Computed properties of TiTaRu3Al3 (Pmm2)

The starting structure is that of TiTaAl6 (P4/mmm), with 1/2 of the Al replaced by Ru in one ordered arrangement.

Method
The geometry is from r2SCAN (VASP, 450 eV cutoff) under symmetry constraints. Single-point runs followed with the hybrid HSE06 (VASP) and RPA@r2SCAN (VASP). Values from PBEsol (VASP) follow a separate relaxation.

Computing times, on virtual CPUs of a shared Intel Xeon server
Method | k-points | One run
r2SCAN (VASP) | 9×12×4 | not given
r2SCAN (GPAW) | 9×12×4 | 5.1 min on 8 CPUs
PBEsol (VASP) | 9×12×4 | not given
SCAN (VASP) | 9×12×4 | not given
OFR2 (VASP) | 9×12×4 | not given
HSE06 (VASP) | 8×10×4 | not given
RPA@r2SCAN (VASP) | n/a | not given
One run is the wall time to compute the 8-atom cell from scratch, at fixed geometry with those k-points, plus any analysis of its bands, orbitals and charges, which differs between methods. HSE06 (VASP) takes its exact exchange from every second k-point along each axis. The RPA's time for a cell covers about twenty starts of its program, on the primitive cell and several k-meshes, which count as one run.

A machine-learned potential finds that this structure, once disturbed, distorts and gains at least 35 meV per atom. The RPA's numerical error is about 5 meV per atom in a crystal with a clear gap and 15 in one without, or at times three times that, so it doesn't resolve smaller differences. HSE06 tends to make a metal's bands too wide and its moments too large, so a GGA is often nearer to measurement. The density of states is a broadened average over interpolated bands, and can be 20% or more from the value at the Fermi level itself.

Structure
The crystal is orthorhombic (Pmm2). Its primitive cell in extended XYZ format, in Å:
8
Lattice="4.2784 0 0 0 3.1778 0 0 0 8.7121" pbc="T T T"
Al 0 1.589 2.201
Al 2.139 0 6.61
Al 2.139 0 2.175
Ti 2.139 1.589 4.395
Ru 2.139 1.589 0.153
Ru 0 0 4.129
Ru 0 1.589 6.599
Ta 0 0 8.587

Stability
At 0 K, the machine-learned potential PET-MAD-S 1.6 finds it unstable, with imaginary vibration at the zone centre (down to 36i cm⁻¹).

Properties
Formation energy (eV/atom): r2SCAN gives −0.472, PBEsol gives −0.395, RPA@r2SCAN gives −0.407
Volume per atom (Å³): r2SCAN gives 14.81, PBEsol gives 14.60
Density of states at E_F (states/eV per atom): r2SCAN gives 0.61, HSE06 gives 0.36, PBEsol gives 0.68

It has no band gap in r2SCAN. It has none in HSE06 either.